Computed properties of TaNbV2O10 (P1)

TaNbV2O10 was derived from NbVO5 (Cm; itself made from Nb2O5 by substitution) by replacing 50% of the Nb by Ta in an ordered pattern.

Our DFT code relaxed the cell in PBEsol, with our DFT code's soft PAW datasets, plane waves to 420 eV, Gaussian smearing of 0.02 eV. That geometry also served for the hybrid PBEsol0 (our DFT code). A copy was also relaxed with the machine-learned potential PET-OMAD-S.

Computing times, on virtual CPUs of a shared Intel Xeon (Granite Rapids) server
Method | k-points | One run
PBEsol (our DFT code) | 5×5×4 | 3 min on 1 CPU
TPSS (VASP) | 5×5×4 | not given
PBEsol0 (our DFT code) | 3×3×2 | 5.7 min on 1 CPU
PET-OMAD-S | n/a | under 1 s on 1 CPU
One run is the wall time to compute the 14-atom cell from scratch, at fixed geometry with those k-points, plus any analysis of its bands, orbitals and charges, which differs between methods.

The crystal is triclinic (P1). Its primitive cell in extended XYZ format, in Å:
14
Lattice="1.0189 -3.5716 -3.952 -1.1243 3.5388 -3.9511 6.434 -0.0012 -0.0012" pbc="T T T"
O 1.662 0.509 -2.058
O 1.629 0.479 -5.997
O 4.575 -0.564 -5.958
O 4.647 -0.536 -2.002
O 5.225 3.518 -3.943
O 6.284 -0.054 -3.973
O 3.744 1.126 -3.932
O 4.795 -2.434 -3.932
O 2.73 -1.113 -3.96
O 1.663 2.433 -3.981
V 3.596 3.015 -3.599
V 4.652 -0.525 -3.596
Ta 2.779 -3.042 -4.2
Nb 1.681 0.505 -4.198

Ta has 6 O at 1.81 to 2.15 Å; Nb has 6 O at 1.80 to 2.17 Å; V has 5 O at 1.59 to 2.05 Å.

Property | Method and value
Band gap (eV) | PBEsol gives 1.67, PBEsol0 gives 3.86
Formation energy (eV/atom) | PBEsol gives −2.532
Volume per atom (Å³) | PBEsol gives 12.91, PET-OMAD-S gives 12.91
Bulk modulus (GPa) | PBEsol gives 142, PET-OMAD-S gives 138
Harmonic-mean electron mass (m_e) | PBEsol gives 1.281
Shear modulus (GPa) | PBEsol gives 47, PET-OMAD-S gives 35

In PBEsol the gap is direct in this ordered cell; the valence edge is mainly O p; the conduction edge is mainly V d.

At 0 K, PBEsol finds no imaginary vibration at the zone centre.